Relaxed structures: Pd2TlSe3

In Pd2TlSe3, one Pd atom in 12 (6-fold site) was replaced by Co, Cu or Ir. All runs used one cell of 36 atoms, in which the atoms and the lattice relaxed.

Pd2TlSe3 (started in P-3m1), relaxed in N12 (VASP):
{"group": "P-3", "cell": {"a": 7.397, "c": 5.974}, "sites": [["Pd", "1a", 0, 0, 0], ["Pd", "3e", 0, 0.5, 0], ["Se", "6g", 0.1693, 0.3387, 0.792], ["Tl", "2d", "1/3", "2/3", 0.3581]]}

Co substituting for Pd (6-fold site) in Pd2TlSe3 (P-3m1), 1 in 12, relaxed in r2SCAN (VASP):
{"group": "R-3", "cell": {"a": 12.777, "c": 17.519}, "sites": [["Co", "3a", 0, 0, 0], ["Pd", "6c", 0, 0, 0.3333], ["Pd", "9e", 0, 0.5, 0], ["Pd", "18f", 0.0038, 0.5021, 0.6667], ["Se", "18f", 0, 0.1608, 0.9284], ["Se", "18f", 0.001, 0.1705, 0.5934], ["Se", "18f", 0.0012, 0.8306, 0.7399], ["Tl", "18f", 0.0007, 0.3351, 0.4535]]}

Co substituting for Pd (6-fold site) in Pd2TlSe3 (P-3m1), 1 in 12, relaxed in PBEsol (VASP) (doubtful: it relaxed to a cell whose proportions differ from the given one's by over 8%):
{"group": "R-3", "cell": {"a": 12.784, "c": 16.207}, "sites": [["Co", "3a", 0, 0, 0], ["Pd", "6c", 0, 0, 0.3331], ["Pd", "9e", 0, 0.5, 0], ["Pd", "18f", 0.0044, 0.5022, 0.6667], ["Se", "18f", 0.0002, 0.8411, 0.0759], ["Se", "18f", 0.0014, 0.1706, 0.5888], ["Se", "18f", 0.0017, 0.8308, 0.7446], ["Tl", "18f", 0.0003, 0.3317, 0.7865]]}

Co substituting for Pd (6-fold site) in Pd2TlSe3 (P-3m1), 1 in 12, relaxed in N12 (VASP):
{"group": "R-3", "cell": {"a": 12.74, "c": 17.423}, "sites": [["Co", "3a", 0, 0, 0], ["Pd", "6c", 0, 0, 0.3335], ["Pd", "9e", 0, 0.5, 0], ["Pd", "18f", 0.0044, 0.5022, 0.6669], ["Se", "18f", 0.0001, 0.1592, 0.9304], ["Se", "18f", 0.0013, 0.1707, 0.595], ["Se", "18f", 0.0016, 0.8309, 0.738], ["Tl", "18f", 0.0008, 0.3355, 0.4545]]}

Cu substituting for Pd (6-fold site) in Pd2TlSe3 (P-3m1), 1 in 12, relaxed in r2SCAN (VASP):
{"group": "R-3", "cell": {"a": 12.848, "c": 17.457}, "sites": [["Cu", "3a", 0, 0, 0], ["Pd", "6c", 0, 0, 0.3337], ["Pd", "9e", 0, 0.5, 0], ["Pd", "18f", 0.001, 0.4998, 0.6674], ["Se", "18f", 0.0001, 0.1682, 0.9272], ["Se", "18f", 0.0002, 0.1697, 0.5932], ["Se", "18f", 0.0003, 0.8307, 0.7396], ["Tl", "18f", 0.0005, 0.3298, 0.7869]]}

Cu substituting for Pd (6-fold site) in Pd2TlSe3 (P-3m1), 1 in 12, relaxed in PBEsol (VASP) (doubtful: it relaxed to a cell whose proportions differ from the given one's by over 8%):
{"group": "R-3", "cell": {"a": 12.855, "c": 16.079}, "sites": [["Cu", "3a", 0, 0, 0], ["Pd", "6c", 0, 0, 0.3345], ["Pd", "9e", 0, 0.5, 0], ["Pd", "18f", 0.0003, 0.4995, 0.6676], ["Se", "18f", 0.0002, 0.1684, 0.9217], ["Se", "18f", 0.0002, 0.8313, 0.7445], ["Se", "18f", 0.0004, 0.8306, 0.4123], ["Tl", "18f", 0.0026, 0.3307, 0.7869]]}

Cu substituting for Pd (6-fold site) in Pd2TlSe3 (P-3m1), 1 in 12, relaxed in N12 (VASP):
{"group": "R-3", "cell": {"a": 12.82, "c": 17.392}, "sites": [["Cu", "3a", 0, 0, 0], ["Pd", "6c", 0, 0, 0.3338], ["Pd", "9e", 0, 0.5, 0], ["Pd", "18f", 0.0011, 0.4997, 0.6675], ["Se", "18f", 0.0001, 0.1678, 0.9292], ["Se", "18f", 0.0002, 0.1697, 0.595], ["Se", "18f", 0.0005, 0.8308, 0.7377], ["Tl", "18f", 0.0005, 0.3293, 0.7878]]}

Ir substituting for Pd (6-fold site) in Pd2TlSe3 (P-3m1), 1 in 12, relaxed in r2SCAN (VASP) (doubtful: two programs disagree under PBEsol):
{"group": "R-3", "cell": {"a": 12.899, "c": 17.362}, "sites": [["Ir", "3a", 0, 0, 0], ["Pd", "6c", 0, 0, 0.3331], ["Pd", "9e", 0, 0.5, 0], ["Pd", "18f", 0.0003, 0.4996, 0.3336], ["Se", "18f", 0.0002, 0.1684, 0.9279], ["Se", "18f", 0.0002, 0.1695, 0.2599], ["Se", "18f", 0.0006, 0.831, 0.4065], ["Tl", "18f", 0.0001, 0.6678, 0.8805]]}

Ir substituting for Pd (6-fold site) in Pd2TlSe3 (P-3m1), 1 in 12, relaxed in PBEsol (VASP) (doubtful: two programs disagree under PBEsol):
{"group": "R-3", "cell": {"a": 12.898, "c": 16.168}, "sites": [["Ir", "3a", 0, 0, 0], ["Pd", "6c", 0, 0, 0.3327], ["Pd", "9e", 0, 0.5, 0], ["Pd", "18f", 0, 0.5008, 0.6661], ["Se", "18f", 0.0001, 0.1675, 0.9237], ["Se", "18f", 0.0001, 0.8307, 0.7446], ["Se", "18f", 0.0004, 0.8311, 0.4106], ["Tl", "18f", 0.0002, 0.6655, 0.2146]]}

Ir substituting for Pd (6-fold site) in Pd2TlSe3 (P-3m1), 1 in 12, relaxed in N12 (VASP):
{"group": "R-3", "cell": {"a": 12.876, "c": 17.326}, "sites": [["Ir", "3a", 0, 0, 0], ["Pd", "6c", 0, 0, 0.3332], ["Pd", "9e", 0, 0.5, 0], ["Pd", "18f", 0, 0.4994, 0.3336], ["Se", "18f", 0.0001, 0.1693, 0.2623], ["Se", "18f", 0.0002, 0.168, 0.9299], ["Se", "18f", 0.0005, 0.8309, 0.4043], ["Tl", "18f", 0.0002, 0.3321, 0.1204]]}
